Computed properties of CuZnTi2O6 (R3)

CuZnTi2O6 was built from CuZnSn2O6 (R3; itself made from ZnGeO3 by substitution) by replacing Sn by Ti.

Method
We optimised the atoms and lattice with plane-wave PBE in VASP, keeping the symmetry. For comparison we relaxed it with the machine-learned potential MACE-MPA-0.

Computing times, on virtual CPUs of a shared server
Method | k-points | One run
PBE (VASP) | 7×7×7 | 2.6 min on 4 CPUs
MACE-MPA-0 | n/a | under 1 s on 1 CPU
One run is the wall time to compute the 10-atom cell from scratch, at fixed geometry with those k-points, plus any analysis of its bands, orbitals and charges, which differs between methods.

A machine-learned potential finds that this structure, once disturbed, distorts and gains at least 14 meV per atom. The density of states is a broadened average over interpolated bands, and can be 20% or more from the value at the Fermi level itself. In a related crystal, the spin moment per atom and density of states at E_F still moved on a denser k-mesh. PBE often misses the gap of magnetic compounds like this one. The spins were started parallel, and another order may lie lower.

Structure
The crystal is trigonal, R3 (No. 146, hexagonal axes), with a = 5.115 Å, c = 13.980 Å. Its sites are O 9b (0.0096, 0.3742, 0.2657), 9b (0.2903, 0.3237, 0.0997); Cu 3a (0, 0, 0.2052); Zn 3a (0, 0, 0.7139); Ti 3a (0, 0, 0.4967), 3a (0, 0, 0.9932).

Properties
Method | Formation energy (eV/atom) | Spin moment per atom (μB) | Volume per atom (Å³) | Density of states at E_F (states/eV per atom)
PBE | −2.153 | 0.10 | 10.56 | 0.41
MACE-MPA-0 | −2.302 | n/a | 10.59 | n/a

It has no band gap in PBE, and the states at the Fermi level are mainly Cu d and O p.

Stability
At 0 K, MACE-MPA-0 finds it unstable against strain.